Crystal record: Ru6Al5Sn (Cmmm)

Ru6Al5Sn was built from Ru6Al5Ge (Cmmm) by replacing Ge by Sn.

How was it computed?
We optimised the atoms and lattice with plane-wave r2SCAN in VASP, keeping the symmetry. For comparison we relaxed it with PBEsol (GPAW) and the machine-learned potential PET-MAD-S 1.6.

Computing times, on virtual CPUs of a shared Intel Xeon server
Method | k-points | One run
r2SCAN (VASP) | 8×8×5 | not given
r2SCAN (GPAW) | 8×8×5 | 7.9 min on 8 CPUs
PBEsol (GPAW) | 8×8×5 | 2.5 min on 8 CPUs
mBEEF (VASP) | 8×8×5 | not given
PET-MAD-S 1.6 | n/a | under 1 s on 1 CPU
One run is the wall time to compute the 12-atom cell from scratch, at fixed geometry with those k-points, plus any analysis of its bands, orbitals and charges, which differs between methods.

The density of states is a broadened average over interpolated bands, and can be 20% or more from the value at the Fermi level itself.

Where are the atoms?
The crystal is orthorhombic (Cmmm). Its primitive cell in POSCAR format:
Ru6Al5Sn
1.0
2.1376 -6.4119 0
2.1376 6.4119 0
0 0 6.0491
Al Sn Ru
5 1 6
Direct
0.5 0.5 0
0.8339 0.1661 0
0.1661 0.8339 0
0.8298 0.1702 0.5
0.1702 0.8298 0.5
0.5 0.5 0.5
0 0 0.243
0 0 0.757
0.6691 0.3309 0.2455
0.3309 0.6691 0.7545
0.3309 0.6691 0.2455
0.6691 0.3309 0.7545

What does the calculation predict?
Formation energy (eV/atom): r2SCAN gives −0.614, PBEsol gives −0.532, PET-MAD-S 1.6 gives −0.597
Volume per atom (Å³): r2SCAN gives 13.82, PBEsol gives 13.74, PET-MAD-S 1.6 gives 13.79
Bulk modulus (GPa): PET-MAD-S 1.6 gives 198
Density of states within 0.4 eV of E_F (states/eV per atom): r2SCAN gives 0.67, PBEsol gives 0.71

It has no band gap in r2SCAN, and the states at the Fermi level are mainly Ru d.

What is known of its stability?
At 0 K, PET-MAD-S 1.6 finds no imaginary vibration at the zone centre.